Relaxed structures: VRh

Films of VRh with (110) faces were cut to different thicknesses. Each has the bulk's composition, and bare surfaces. The in-plane lattice was held at the bulk's, and all atoms relaxed.

VRh (P4/mmm), relaxed in r2SCAN+rVV10:
{"group": "P4/mmm", "cell": {"a": 2.706, "c": 3.628}, "sites": [["Rh", "1d", 0.5, 0.5, 0.5], ["V", "1a", 0, 0, 0]]}

The (110) surface of VRh (P4/mmm), 3.8 Å film, relaxed in r2SCAN:
4
Lattice="3.638 0 0 0 3.8378 0 0 0 14.9076" pbc="T T F"
Rh 1.819 0 6.516
V 0 1.919 6.669
V 0 0 8.239
Rh 1.819 1.919 8.392

The (110) surface of VRh (P4/mmm), 3.8 Å film, relaxed in PBEsol:
4
Lattice="3.623 0 0 0 3.8152 0 0 0 14.9076" pbc="T T F"
Rh 1.811 0 6.534
V 0 1.908 6.661
V 0 0 8.247
Rh 1.811 1.908 8.374

The (110) surface of VRh (P4/mmm), 3.8 Å film, relaxed in r2SCAN+rVV10:
4
Lattice="3.6283 0 0 0 3.8272 0 0 0 14.9076" pbc="T T F"
Rh 1.814 0 6.516
V 0 1.914 6.665
V 0 0 8.243
Rh 1.814 1.914 8.392

The (110) surface of VRh (P4/mmm), 9.5 Å film, relaxed in r2SCAN:
10
Lattice="3.638 0 0 0 3.8378 0 0 0 20.6303" pbc="T T F"
Rh 1.819 0 6.484
V 0 1.919 6.705
V 0 0 8.378
Rh 1.819 1.919 8.398
Rh 1.819 0 10.315
V 0 1.919 10.315
Rh 1.819 1.919 12.232
V 0 0 12.253
V 0 1.919 13.925
Rh 1.819 0 14.147

The (110) surface of VRh (P4/mmm), 9.5 Å film, relaxed in PBEsol:
10
Lattice="3.623 0 0 0 3.8152 0 0 0 20.6303" pbc="T T F"
Rh 1.811 0 6.516
V 0 1.908 6.711
V 0 0 8.397
Rh 1.811 1.908 8.409
Rh 1.811 0 10.315
V 0 1.908 10.315
V 0 0 12.234
Rh 1.811 1.908 12.222
V 0 1.908 13.92
Rh 1.811 0 14.114

The (110) surface of VRh (P4/mmm), 9.5 Å film, relaxed in r2SCAN+rVV10:
10
Lattice="3.6283 0 0 0 3.8272 0 0 0 20.6303" pbc="T T F"
Rh 1.814 0 6.49
V 0 1.914 6.704
V 0 0 8.384
Rh 1.814 1.914 8.403
Rh 1.814 0 10.315
V 0 1.914 10.315
V 0 0 12.246
Rh 1.814 1.914 12.228
V 0 1.914 13.926
Rh 1.814 0 14.141

The (110) surface of VRh (P4/mmm), 15.3 Å film, relaxed in r2SCAN:
16
Lattice="3.638 0 0 0 3.8378 0 0 0 26.3531" pbc="T T F"
Rh 1.819 0 6.457
V 0 1.919 6.686
V 0 0 8.383
Rh 1.819 1.919 8.367
Rh 1.819 0 10.287
V 0 1.919 10.298
V 0 0 12.245
Rh 1.819 1.919 12.208
Rh 1.819 0 14.146
V 0 1.919 14.108
V 0 0 16.056
Rh 1.819 1.919 16.066
Rh 1.819 0 17.986
V 0 1.919 17.97
V 0 0 19.667
Rh 1.819 1.919 19.896

The (110) surface of VRh (P4/mmm), 15.3 Å film, relaxed in PBEsol:
16
Lattice="3.623 0 0 0 3.8152 0 0 0 26.3531" pbc="T T F"
Rh 1.811 0 6.508
V 0 1.908 6.712
V 0 0 8.419
Rh 1.811 1.908 8.397
Rh 1.811 0 10.307
V 0 1.908 10.312
V 0 0 12.246
Rh 1.811 1.908 12.215
Rh 1.811 0 14.138
V 0 1.908 14.107
V 0 0 16.041
Rh 1.811 1.908 16.046
V 0 1.908 17.935
Rh 1.811 0 17.956
V 0 0 19.641
Rh 1.811 1.908 19.845

The (110) surface of VRh (P4/mmm), 15.3 Å film, relaxed in r2SCAN+rVV10:
16
Lattice="3.6283 0 0 0 3.8272 0 0 0 26.3531" pbc="T T F"
Rh 1.814 0 6.471
V 0 1.914 6.694
V 0 0 8.396
Rh 1.814 1.914 8.379
Rh 1.814 0 10.295
V 0 1.914 10.304
V 0 0 12.245
Rh 1.814 1.914 12.211
Rh 1.814 0 14.143
V 0 1.914 14.108
V 0 0 16.049
Rh 1.814 1.914 16.058
Rh 1.814 0 17.974
V 0 1.914 17.957
V 0 0 19.66
Rh 1.814 1.914 19.882

The (110) surface of VRh (P4/mmm), 21.0 Å film, relaxed in r2SCAN:
22
Lattice="3.638 0 0 0 3.8378 0 0 0 32.0758" pbc="T T F"
Rh 1.819 0 6.447
V 0 1.919 6.671
V 0 0 8.369
Rh 1.819 1.919 8.352
Rh 1.819 0 10.272
V 0 1.919 10.278
V 0 0 12.231
Rh 1.819 1.919 12.191
Rh 1.819 0 14.118
V 0 1.919 14.116
V 0 0 16.038
Rh 1.819 1.919 16.038
Rh 1.819 0 17.957
V 0 1.919 17.96
V 0 0 19.845
Rh 1.819 1.919 19.885
Rh 1.819 0 21.804
V 0 1.919 21.798
V 0 0 23.707
Rh 1.819 1.919 23.723
V 0 1.919 25.405
Rh 1.819 0 25.629

The (110) surface of VRh (P4/mmm), 21.0 Å film, relaxed in PBEsol:
22
Lattice="3.623 0 0 0 3.8152 0 0 0 32.0758" pbc="T T F"
Rh 1.811 0 6.511
V 0 1.908 6.712
V 0 0 8.42
Rh 1.811 1.908 8.397
Rh 1.811 0 10.306
V 0 1.908 10.31
V 0 0 12.25
Rh 1.811 1.908 12.214
Rh 1.811 0 14.129
V 0 1.908 14.128
V 0 0 16.038
Rh 1.811 1.908 16.038
Rh 1.811 0 17.946
V 0 1.908 17.947
V 0 0 19.826
Rh 1.811 1.908 19.862
Rh 1.811 0 21.77
V 0 1.908 21.766
V 0 0 23.656
Rh 1.811 1.908 23.679
V 0 1.908 25.364
Rh 1.811 0 25.565

The (110) surface of VRh (P4/mmm), 21.0 Å film, relaxed in r2SCAN+rVV10:
22
Lattice="3.6283 0 0 0 3.8272 0 0 0 32.0758" pbc="T T F"
Rh 1.814 0 6.468
V 0 1.914 6.686
V 0 0 8.39
Rh 1.814 1.914 8.373
Rh 1.814 0 10.287
V 0 1.914 10.293
V 0 0 12.24
Rh 1.814 1.914 12.201
Rh 1.814 0 14.124
V 0 1.914 14.121
V 0 0 16.038
Rh 1.814 1.914 16.038
Rh 1.814 0 17.952
V 0 1.914 17.954
V 0 0 19.836
Rh 1.814 1.914 19.875
Rh 1.814 0 21.788
V 0 1.914 21.782
V 0 0 23.686
Rh 1.814 1.914 23.703
V 0 1.914 25.39
Rh 1.814 0 25.608
